LaAg3Si (I4mm)

This crystal was modelled from LaAg3Ga (Cm) by replacing Ga by Si.

Method
We optimised the atoms and lattice with plane-wave PBEsol, keeping the symmetry. For comparison we relaxed it with the hybrid HSE06.

Computing times, on virtual CPUs of a shared AMD EPYC server
Method | k-points | One run
PBEsol | 9×9×10 | 94 s on 1 CPU
r2SCAN+SOC | 9×9×10 | 3.3 min on 2 CPUs
HSE06 | 7×7×8 | 3.4 min on 6 CPUs
One run is the wall time to compute the 5-atom cell from scratch, at fixed geometry with those k-points, plus any analysis of its bands, orbitals and charges, which differs between methods.

The cell's proportions changed by 67% as it relaxed. The plasma energy is the unscreened one, from the bands' slopes on the Fermi surface, which was sampled on a fine grid of its own, and not on the k-mesh. It is not the plasmon's energy, which is shifted by transitions between bands. Among metals that have been measured, Drude fits to optical data mostly come within 10% of such values for simple and noble metals. They are up to about 40% lower for transition metals and their compounds, and lower still for strongly correlated ones. The mean over directions is a root mean square. The product ρλ of resistivity and mean free path follows from the Fermi surface alone, which was sampled on a fine grid of its own, and not on the k-mesh. It assumes one mean free path λ for all electrons, and gives neither ρ nor λ by itself. The smaller it is, the less resistivity a thin film's or wire's surfaces add. As a guide to real films it is rough: among metals that have been measured, fits to resistivity against thickness match it for some, and are larger for most, at times tenfold. The mean over directions is a harmonic one. HSE06 tends to make a metal's bands too wide and its moments too large, so a GGA is often nearer to measurement.

Structure
The crystal is tetragonal (I4mm). Its primitive cell in fractional coordinates:
a, b, c = 4.369, 4.369, 6.196 Å; α, β, γ = 110.64°, 110.64°, 90°
Si 0.6241 0.6241 0.2445
Ag 0.398 0.398 0.7924
Ag 0.2419 0.7419 0.4802
Ag 0.7419 0.2419 0.4802
La 0.0092 0.0092 0.0146

Stability
At 0 K, the machine-learned potential PET-OMat-S finds no imaginary vibration in a supercell of 40 atoms.

Properties
Property | PBEsol | HSE06
Formation energy (eV/atom) | −0.302 | −0.285
Volume per atom (Å³) | 20.50 | 21.54
Drude plasma energy (mean over directions), in eV | 4.38 | n/a
Resistivity times mean free path, ρλ (mean over directions), in 10⁻¹⁶ Ω m² | 15.1 | n/a

It has no band gap in PBEsol. It has none in HSE06 either.